Trigonal ZrSn2S6 from first principles

The starting structure is that of SnS2 (P-3m1), with 1/3 of the Sn replaced by Zr in one ordered arrangement.

VASP relaxed the cell in HSE06+D3, with PBE PAW potentials (S, Zr_sv, Sn_d), a 450 eV cutoff, Gaussian smearing of 0.02 eV, 25% exact exchange screened at 0.2 1/Å, Pulay mixing, and energies, forces and stresses corrected to twice the k-points along each axis by r2SCAN's change. That geometry also served for the hybrid HISS+SOC (our DFT code). A copy was also relaxed with r2SCAN+D3(BJ) (our DFT code).

Computing times, on virtual CPUs of a shared AMD EPYC server
Method | k-points | One run
HSE06+D3 (VASP) | 3×3×3 | not given
r2SCAN+D3(BJ) (our DFT code) | 5×5×5 | 21 s on 1 CPU
GLLB-SC (GPAW) | 5×5×5 | not given
mTASK (VASP) | 5×5×5 | not given
HISS+SOC (our DFT code) | 3×3×3 | 3.1 min on 2 CPUs
G0W0@PBE (VASP) | 4×4×3 | not given
evGW0@PBEsol (VASP) | 4×4×3 | not given
One run is the wall time to compute the 9-atom cell from scratch, at fixed geometry with those k-points, plus any analysis of its bands, orbitals and charges, which differs between methods. Semilocal runs correct the energies, forces and stresses of HSE06+D3 (VASP) and HISS+SOC (our DFT code) for a coarse k-mesh, and a single run's time leaves them out.

The formation energy's elemental references include the S8 molecule. HSE06+D3 (VASP): In tests on layered crystals, this functional mostly had a layer's own lattice within 1%, but put the layers 2 to 3% too far apart. HISS is a doubly range-separated hybrid on PBE, with exact exchange only at middle range. The HSE06+D3 k-mesh is coarse, which can put its gap about 0.05 eV off.

The crystal is trigonal (P-31m). Its primitive cell in extended XYZ format, in Å:
9
Lattice="6.3491 0 0 -3.1745 5.4985 0 0 0 6.119" pbc="T T T"
S 2.104 3.645 1.45
S -2.104 3.645 4.669
S 2.141 0 1.45
S 4.209 0 4.669
S -1.07 1.854 1.45
S 1.07 1.854 4.669
Zr 0 0 0
Sn 3.175 1.833 0
Sn 0 3.666 0

Method | Band gap (eV) | Formation energy (eV/atom) | Volume per atom (Å³) | Harmonic-mean electron mass (m_e)
HSE06+D3 | 1.62 | n/a | 23.74 | n/a
r2SCAN+D3(BJ) | 0.85 | −0.952 | 23.31 | 0.538
HISS+SOC | 2.01 | n/a | n/a | 0.522

In HSE06+D3 the gap is indirect; the valence edge is mainly S p. The self-consistent evGW0@PBEsol in the program VASP gives a band gap of 1.81 eV. Local-orbital LDA in the program SIESTA disagrees on the band gap, giving 0.00 eV. The machine-learned potential PET-OMAD-S+D3(BJ) disagrees on the volume per atom, giving 21.15 Å³.

At 0 K, rVV10 in our DFT code finds it unstable, with imaginary vibration at the zone centre (down to 49i cm⁻¹).